Crystal record: MnFe3Co4Ni8 (Pmm2)

The starting structure is that of Ni3Fe (Pm-3m), with 1/4 of the Fe replaced by Mn and 1/3 of the Ni replaced by Co in one ordered arrangement.

Method
The geometry is from PBEsol (our DFT code, 420 eV cutoff) under symmetry constraints. Single-point runs followed with r2SCAN (VASP). Values from the machine-learned potential MACE-MPA-0 follow a separate relaxation.

Computing times, on virtual CPUs of a shared AMD EPYC server
Method | k-points | One run
PBEsol (our DFT code) | 9×9×2 | 2.4 min on 2 CPUs
r2SCAN (VASP) | 9×9×2 | not given
TASK (VASP) | 9×9×2 | not given
HSE06 (our DFT code) | 9×9×2 | 4.2 min on 16 CPUs
HSEsol (our DFT code) | 9×9×2 | 4 min on 16 CPUs
MACE-MPA-0 | n/a | under 1 s on 1 CPU
One run is the wall time to compute the 16-atom cell from scratch, at fixed geometry with those k-points, plus any analysis of its bands, orbitals and charges, which differs between methods.

The formation energy's elemental references include antiferromagnetic fcc Mn. The density of states is a broadened average over interpolated bands, and can be 20% or more from the value at the Fermi level itself. The spins were started parallel, and another order may lie lower.

Properties
Property | Method and value
Formation energy (eV/atom) | PBEsol gives −0.050, MACE-MPA-0 gives −0.065
Bulk modulus (GPa) | PBEsol gives 214, MACE-MPA-0 gives 187
Density of states within 0.4 eV of E_F (states/eV per atom) | PBEsol gives 0.96, r2SCAN gives 0.59
Shear modulus (GPa) | PBEsol gives 110, MACE-MPA-0 gives 94

The hybrid HSEsol in our DFT code disagrees on the density of states within 0.4 eV of E_F, giving 0.30 states/eV per atom.

Stability
At 0 K, PBEsol finds no imaginary vibration at the zone centre.

Structure
The crystal is orthorhombic (Pmm2). Its primitive cell in fractional coordinates:
a, b, c = 3.489, 3.521, 13.867 Å; α, β, γ = 90°, 90°, 90°
Mn 0 0 0.7491
Fe 0 0 0.0021
Fe 0 0 0.4994
Fe 0 0 0.2508
Co 0 0.5 0.6205
Co 0.5 0 0.3756
Co 0.5 0.5 0.4985
Co 0.5 0 0.1255
Ni 0 0.5 0.8777
Ni 0.5 0 0.8768
Ni 0.5 0.5 0.0017
Ni 0.5 0 0.6234
Ni 0.5 0.5 0.75
Ni 0 0.5 0.3732
Ni 0 0.5 0.1259
Ni 0.5 0.5 0.2498